Relaxed structures: ScInAl2O6

In ScInAl2O6, every Sc atom was replaced by Y or Lu. Each began in the structure of ScInAl2O6, and the atoms and the lattice relaxed within its symmetry.

YInAl2O6 (Cm), relaxed in PBEsol (VASP):
{"group": "Cm", "cell": {"a": 12.974, "b": 3.236, "c": 5.967, "beta": 100.23}, "sites": [["Al", "2a", 0.0885, 0, 0.7913], ["Al", "2a", 0.4095, 0.5, 0.2065], ["In", "2a", 0.3503, 0, 0.6899], ["O", "2a", 0.0225, 0.5, 0.7411], ["O", "2a", 0.1498, 0, 0.077], ["O", "2a", 0.1737, 0, 0.5877], ["O", "2a", 0.3323, 0.5, 0.4281], ["O", "2a", 0.3499, 0.5, 0.9171], ["O", "2a", 0.4738, 0, 0.2454], ["Y", "2a", 0.1498, 0.5, 0.3157]]}

LuInAl2O6 (Cm), held on the lattice of ScInAl2O6, relaxed in PBEsol (VASP):
{"group": "Cm", "cell": {"a": 12.736, "b": 3.144, "c": 5.885, "beta": 101.67}, "sites": [["Al", "2a", 0.0895, 0, 0.7869], ["Al", "2a", 0.4108, 0.5, 0.2129], ["In", "2a", 0.3473, 0, 0.6945], ["Lu", "2a", 0.1528, 0.5, 0.3058], ["O", "2a", 0.0197, 0.5, 0.7466], ["O", "2a", 0.1567, 0, 0.0752], ["O", "2a", 0.1697, 0, 0.5742], ["O", "2a", 0.3313, 0.5, 0.4287], ["O", "2a", 0.3423, 0.5, 0.9243], ["O", "2a", 0.4798, 0, 0.2509]]}
